Relaxed structures: BaIrRhP2

One point defect at a time was put into BaIrRhP2: Ir-on-Rh antisite; Ba vacancy; Ir vacancy. The perfect cell has 25 atoms. Its lattice was held, and the atoms relaxed.

BaIrRhP2 (I-4m2), relaxed in r2SCAN+SOC:
{"group": "I-4m2", "cell": {"a": 3.943, "c": 12.792}, "sites": [["Ba", "2a", 0, 0, 0], ["Ir", "2d", 0, 0.5, 0.75], ["P", "4e", 0, 0, 0.3503], ["Rh", "2c", 0, 0.5, 0.25]]}

A neutral Ir-on-Rh antisite in BaIrRhP2 (I-4m2), 25-atom cell, relaxed in r2SCAN:
{"group": "I-4", "cell": {"a": 8.81, "c": 12.808}, "sites": [["Ba", "2d", 0, 0.5, 0.75], ["Ba", "8g", 0.1, 0.7998, 0.2501], ["Ir", "2a", 0, 0, 0], ["Ir", "2b", 0, 0, 0.5], ["Ir", "8g", 0.1003, 0.3009, 0.5002], ["P", "4f", 0, 0.5, 0.1002], ["P", "8g", 0.0996, 0.8002, 0.8995], ["P", "8g", 0.0997, 0.8009, 0.6001], ["Rh", "8g", 0.1, 0.2997, 0.0002]]}

A neutral Ir-on-Rh antisite in BaIrRhP2 (I-4m2), 25-atom cell, relaxed in PBEsol:
{"group": "I-4", "cell": {"a": 8.756, "c": 12.567}, "sites": [["Ba", "2b", 0, 0, 0.5], ["Ba", "8g", 0.1, 0.2998, 0.0001], ["Ir", "2c", 0, 0.5, 0.25], ["Ir", "2d", 0, 0.5, 0.75], ["Ir", "8g", 0.1003, 0.801, 0.2502], ["P", "4e", 0, 0, 0.1474], ["P", "8g", 0.0996, 0.3002, 0.6471], ["P", "8g", 0.1, 0.3005, 0.3527], ["Rh", "8g", 0.1, 0.7997, 0.7502]]}

A neutral Ir-on-Rh antisite in BaIrRhP2 (I-4m2), 25-atom cell, relaxed in r2SCAN+SOC:
{"group": "I-4", "cell": {"a": 8.816, "c": 12.792}, "sites": [["Ba", "2b", 0, 0, 0.5], ["Ba", "8g", 0.1, 0.2998, 0], ["Ir", "2c", 0, 0.5, 0.25], ["Ir", "2d", 0, 0.5, 0.75], ["Ir", "8g", 0.1003, 0.8009, 0.2501], ["P", "4e", 0, 0, 0.1498], ["P", "8g", 0.0996, 0.3002, 0.6495], ["P", "8g", 0.0997, 0.3009, 0.3503], ["Rh", "8g", 0.1, 0.7997, 0.7502]]}

A neutral Ba vacancy in BaIrRhP2 (I-4m2), 25-atom cell, relaxed in r2SCAN:
{"group": "I-4", "cell": {"a": 8.81, "c": 12.808}, "sites": [["Ba", "8g", 0.1245, 0.3098, 0.5003], ["Ir", "2c", 0, 0.5, 0.25], ["Ir", "8g", 0.0991, 0.8009, 0.7481], ["P", "4e", 0, 0, 0.3555], ["P", "8g", 0.1001, 0.3001, 0.8479], ["P", "8g", 0.1008, 0.2997, 0.1525], ["Rh", "2d", 0, 0.5, 0.75], ["Rh", "8g", 0.0992, 0.801, 0.2513]]}

A neutral Ba vacancy in BaIrRhP2 (I-4m2), 25-atom cell, relaxed in PBEsol:
{"group": "I-4", "cell": {"a": 8.756, "c": 12.567}, "sites": [["Ba", "8g", 0.1208, 0.3094, 0.5003], ["Ir", "2c", 0, 0.5, 0.25], ["Ir", "8g", 0.0991, 0.8011, 0.7482], ["P", "4e", 0, 0, 0.3578], ["P", "8g", 0.1001, 0.3002, 0.8505], ["P", "8g", 0.1007, 0.2998, 0.1497], ["Rh", "2d", 0, 0.5, 0.75], ["Rh", "8g", 0.0993, 0.8011, 0.2513]]}

A neutral Ba vacancy in BaIrRhP2 (I-4m2), 25-atom cell, relaxed in r2SCAN+SOC:
{"group": "I-4", "cell": {"a": 8.816, "c": 12.792}, "sites": [["Ba", "8g", 0.1243, 0.3097, 0.5002], ["Ir", "2c", 0, 0.5, 0.25], ["Ir", "8g", 0.0991, 0.8009, 0.7481], ["P", "4e", 0, 0, 0.3552], ["P", "8g", 0.1, 0.3002, 0.8481], ["P", "8g", 0.1008, 0.2997, 0.1524], ["Rh", "2d", 0, 0.5, 0.75], ["Rh", "8g", 0.0993, 0.801, 0.2512]]}

A neutral Ir vacancy in BaIrRhP2 (I-4m2), 25-atom cell, relaxed in r2SCAN:
{"group": "I-4", "cell": {"a": 8.81, "c": 12.808}, "sites": [["Ba", "2a", 0, 0, 0], ["Ba", "8g", 0.0992, 0.2994, 0.4982], ["Ir", "8g", 0.1048, 0.7991, 0.7522], ["P", "4e", 0, 0, 0.3475], ["P", "8g", 0.0992, 0.3071, 0.1564], ["P", "8g", 0.0995, 0.2978, 0.849], ["Rh", "2d", 0, 0.5, 0.75], ["Rh", "8g", 0.0978, 0.8015, 0.2488]]}

A neutral Ir vacancy in BaIrRhP2 (I-4m2), 25-atom cell, relaxed in PBEsol:
{"group": "I-4", "cell": {"a": 8.756, "c": 12.567}, "sites": [["Ba", "2a", 0, 0, 0], ["Ba", "8g", 0.0992, 0.2996, 0.4986], ["Ir", "8g", 0.105, 0.7994, 0.7525], ["P", "4e", 0, 0, 0.35], ["P", "8g", 0.0973, 0.3102, 0.1558], ["P", "8g", 0.0992, 0.2985, 0.8518], ["Rh", "2d", 0, 0.5, 0.75], ["Rh", "8g", 0.0985, 0.802, 0.2488]]}

A neutral Ir vacancy in BaIrRhP2 (I-4m2), 25-atom cell, relaxed in r2SCAN+SOC:
{"group": "I-4", "cell": {"a": 8.816, "c": 12.792}, "sites": [["Ba", "2a", 0, 0, 0], ["Ba", "8g", 0.0991, 0.2996, 0.4981], ["Ir", "8g", 0.1049, 0.7991, 0.7523], ["P", "4e", 0, 0, 0.3476], ["P", "8g", 0.0992, 0.307, 0.1564], ["P", "8g", 0.0995, 0.2979, 0.8491], ["Rh", "2d", 0, 0.5, 0.75], ["Rh", "8g", 0.0979, 0.8015, 0.2488]]}
